Crystal record: Sc2MnNbO7 (Cm)

Sc2MnNbO7 was modelled from Sc2V2O7 (C2/m) by replacing 50% of the V by Nb in an ordered pattern, then replacing V by Mn.

r2SCAN: meta-GGA DFT (our DFT code), gave the structure
HSE06: hybrid DFT (our DFT code), relaxed for itself
PBEsol: plane-wave DFT (our DFT code), relaxed for itself

Computing times, on virtual CPUs of a shared AMD EPYC server
Method | k-points | One run
r2SCAN (our DFT code) | 6×6×6 | 3.4 min on 1 CPU
PBEsol (our DFT code) | 6×6×6 | 2.3 min on 1 CPU
TPSS (VASP) | 6×6×6 | not given
HLE17 (VASP) | 6×6×6 | not given
HSE06 (our DFT code) | 6×6×6 | 99 s on 8 CPUs
HISS (our DFT code) | 3×3×3 | 1.9 min on 1 CPU
PBEsol+DMFT (w2dynamics) | 6×6×6 | not given
One run is the wall time to compute the 11-atom cell from scratch, at fixed geometry with those k-points, plus any analysis of its bands, orbitals and charges, which differs between methods. Semilocal runs correct the energies, forces and stresses of HISS (our DFT code) for a coarse k-mesh, and a single run's time leaves them out. DMFT's k-points and times are for primitive cells, which can have fewer atoms, and one run covers its bands and all the iterations of its loop.

The formation energy's elemental references include antiferromagnetic fcc Mn. Bulk Sc2MnNbO7 was computed with parallel spins. At its relaxed geometry under PBEsol, the lower of two antiparallel starts ends within 15 meV per magnetic atom, so the true order is left open.

Property | r2SCAN | HSE06 | PBEsol
Band gap (eV) | 1.85 | 3.68 | 1.43
Formation energy (eV/atom) | −3.099 | −2.979 | −2.843
Spin moment per atom (μB) | 0.36 | 0.36 | 0.36
Volume per atom (Å³) | 13.48 | 13.48 | 13.29
Bulk modulus (GPa) | n/a | n/a | 118
Shear modulus (GPa) | n/a | n/a | 44

In r2SCAN the valence edge is mainly Mn d and O p; the conduction edge is mainly Mn d and O p. The hybrid HISS in our DFT code disagrees on the band gap, giving 4.71 eV. Dynamical mean-field theory (PBEsol+DMFT in w2dynamics; U = 6.8 eV and J = 0.76 eV on Mn d; a static U of 8 eV on O p) describes the paramagnet at 600 K. Such results depend on U and J, and a gap is typically 0.6 eV off. The paramagnet is an insulator, whose states are 58% Mn d just below the gap and 62% just above. It has a gap of about 2.4 eV and unscreened d moments of up to 3.8 μB.

At 0 K, r2SCAN finds no imaginary vibration at the zone centre.

Monoclinic, Cm (No. 8), with a = 6.256 Å, b = 9.109 Å, c = 5.264 Å, β = 98.7°
O 2a (0.008, 0, 0.534), 2a (0.450, 0, 0.727), 2a (0.560, 0, 0.252), 4b (0.216, 0.171, 0.198), 4b (0.270, 0.313, 0.793)
Sc 4b (0.005, 0.313, 0.990)
Nb 2a (0.257, 0, 0.394)
Mn 2a (0.743, 0, 0.630)